Relaxed structures: Ti3MoCN

Films of Ti3MoCN with (010) faces were cut to different thicknesses. Each has the bulk's composition, and bare surfaces. Indices refer to the conventional cell of the ordered crystal (Imm2). On the tetragonal axes of the simpler crystal in which Ti and Mo aren't told apart, (010) is of the type {100}. The in-plane lattice was held at the bulk's, and all atoms relaxed.

The (010) surface of Ti3MoCN (Imm2), 4.2 Å film, relaxed in PBEsol (Quantum ESPRESSO):
12
Lattice="4.1317 0 0 0 8.6332 0 0 0 15.1063" pbc="T T F"
C 0 2.128 6.269
Ti 2.066 2.334 6.54
N 2.066 4.356 6.457
Ti 0 0.113 6.564
Mo 0 4.14 6.739
Ti 2.066 6.354 6.675
Ti 0 2.038 8.431
Mo 2.066 8.456 8.367
Ti 2.066 4.43 8.542
N 0 0.039 8.649
Ti 0 6.651 8.567
C 2.066 6.445 8.837

The (010) surface of Ti3MoCN (Imm2), 6.3 Å film, relaxed in PBEsol (Quantum ESPRESSO):
18
Lattice="4.1317 0 0 0 8.6332 0 0 0 17.2126" pbc="T T F"
C 0 2.134 6.399
Ti 2.066 2.327 6.548
N 2.066 4.333 6.491
Ti 0 0.136 6.635
Ti 2.066 6.322 6.594
Mo 0 4.14 6.924
N 0 0.028 8.606
Ti 0 2.08 8.606
Ti 2.066 4.404 8.606
C 2.066 6.462 8.606
Ti 0 6.602 8.606
Mo 2.066 8.545 8.606
Mo 0 4.14 10.289
Ti 0 0.136 10.578
Ti 2.066 6.322 10.618
Ti 2.066 2.327 10.664
N 2.066 4.333 10.721
C 0 2.134 10.814

The (010) surface of Ti3MoCN (Imm2), 8.4 Å film, relaxed in PBEsol (Quantum ESPRESSO):
24
Lattice="4.1317 0 0 0 8.6332 0 0 0 19.3189" pbc="T T F"
C 0 2.117 6.372
N 2.066 4.323 6.505
Ti 0 0.116 6.634
Ti 2.066 2.318 6.612
Ti 2.066 6.316 6.589
Mo 0 4.133 6.763
N 0 0.037 8.613
Ti 0 2.103 8.606
C 2.066 6.462 8.611
Ti 0 6.596 8.599
Mo 2.066 8.531 8.592
Ti 2.066 4.432 8.666
Ti 0 0.115 10.653
C 0 2.145 10.708
Ti 2.066 2.28 10.72
Mo 0 4.214 10.727
N 2.066 4.354 10.706
Ti 2.066 6.419 10.713
Mo 2.066 8.45 12.556
Ti 0 1.999 12.73
Ti 2.066 4.432 12.685
Ti 0 6.635 12.707
N 0 0.006 12.814
C 2.066 6.434 12.947
